Relaxed structures: MgV5O12

In MgV5O12, every V atom was replaced by Nb or Ta. Each began in the structure of MgV5O12, and the atoms and the lattice relaxed within its symmetry.

MgV5O12 (C2), spin-polarized, unstable to distortion according to a learned potential, relaxed in r2SCAN:
{"group": "C2", "cell": {"a": 9.953, "b": 8.943, "c": 5.746, "beta": 110.45}, "sites": [["Mg", "2b", 0, 0.0038, 0.5], ["O", "4c", 0.1131, 0.8434, 0.3738], ["O", "4c", 0.1151, 0.9943, 0.8999], ["O", "4c", 0.1356, 0.429, 0.6894], ["O", "4c", 0.1368, 0.6802, 0.976], ["O", "4c", 0.1415, 0.3991, 0.193], ["O", "4c", 0.1526, 0.1509, 0.4907], ["V", "2a", 0, 0.8307, 0], ["V", "4c", 0.2018, 0.5065, 0.9897], ["V", "4c", 0.2049, 0.3253, 0.4954]]}

MgV5O12 (C2), spin-polarized, unstable to distortion according to a learned potential, relaxed in PBEsol:
{"group": "C2", "cell": {"a": 9.94, "b": 8.9, "c": 5.723, "beta": 110.22}, "sites": [["Mg", "2b", 0, 0.0026, 0.5], ["O", "4c", 0.111, 0.8444, 0.3643], ["O", "4c", 0.1135, 0.9921, 0.9046], ["O", "4c", 0.1333, 0.6824, 0.9768], ["O", "4c", 0.1355, 0.4323, 0.69], ["O", "4c", 0.1436, 0.3962, 0.1939], ["O", "4c", 0.1544, 0.1498, 0.5013], ["V", "2a", 0, 0.8298, 0], ["V", "4c", 0.2024, 0.5073, 0.9919], ["V", "4c", 0.2059, 0.3255, 0.4993]]}

MgNb5O12 (C2), unstable to distortion according to a learned potential, relaxed in PBEsol:
{"group": "C2", "cell": {"a": 10.761, "b": 9.69, "c": 5.766, "beta": 107.39}, "sites": [["Mg", "2b", 0, 0.007, 0.5], ["Nb", "2a", 0, 0.849, 0], ["Nb", "4c", 0.2201, 0.5211, 0.1551], ["Nb", "4c", 0.2344, 0.3116, 0.6596], ["O", "4c", 0.098, 0.8606, 0.3676], ["O", "4c", 0.1081, 0.9796, 0.8779], ["O", "4c", 0.131, 0.6901, 0.0331], ["O", "4c", 0.1545, 0.4179, 0.3634], ["O", "4c", 0.1595, 0.1343, 0.5546], ["O", "4c", 0.1596, 0.403, 0.8685]]}

MgTa5O12 (C2), relaxed in PBEsol:
{"group": "C2", "cell": {"a": 10.784, "b": 7.587, "c": 6.18, "beta": 111.22}, "sites": [["Mg", "2b", 0, 0.0182, 0.5], ["O", "4c", 0.0693, 0.7985, 0.3417], ["O", "4c", 0.0818, 0.0579, 0.8524], ["O", "4c", 0.1273, 0.4202, 0.688], ["O", "4c", 0.1577, 0.7189, 0.9939], ["O", "4c", 0.1754, 0.3624, 0.2022], ["O", "4c", 0.1885, 0.1014, 0.512], ["Ta", "2a", 0, 0.8834, 0], ["Ta", "4c", 0.2326, 0.4936, 0.9957], ["Ta", "4c", 0.2457, 0.3422, 0.5385]]}

MgTa5O12 (C2), held on the lattice of MgV5O12, relaxed in r2SCAN:
{"group": "C2", "cell": {"a": 9.953, "b": 8.943, "c": 5.746, "beta": 110.44}, "sites": [["Mg", "2b", 0, 0.0082, 0.5], ["O", "4c", 0.0808, 0.8218, 0.3707], ["O", "4c", 0.0827, 0.0338, 0.862], ["O", "4c", 0.099, 0.4099, 0.7086], ["O", "4c", 0.1432, 0.7033, 0.9776], ["O", "4c", 0.1575, 0.3875, 0.2154], ["O", "4c", 0.181, 0.1204, 0.523], ["Ta", "2a", 0, 0.8689, 0], ["Ta", "4c", 0.214, 0.5101, 0.0027], ["Ta", "4c", 0.2195, 0.3206, 0.5493]]}

MgTa5O12 (C2), held on the lattice of MgV5O12, relaxed in PBEsol:
{"group": "C2", "cell": {"a": 9.94, "b": 8.9, "c": 5.723, "beta": 110.22}, "sites": [["Mg", "2b", 0, 0.0086, 0.5], ["O", "4c", 0.0782, 0.8218, 0.3685], ["O", "4c", 0.0798, 0.0391, 0.8619], ["O", "4c", 0.1019, 0.4136, 0.7184], ["O", "4c", 0.1441, 0.7057, 0.9843], ["O", "4c", 0.1593, 0.3798, 0.2244], ["O", "4c", 0.1874, 0.1154, 0.5418], ["Ta", "2a", 0, 0.8715, 0], ["Ta", "4c", 0.217, 0.5112, 0.0193], ["Ta", "4c", 0.2227, 0.3193, 0.5628]]}
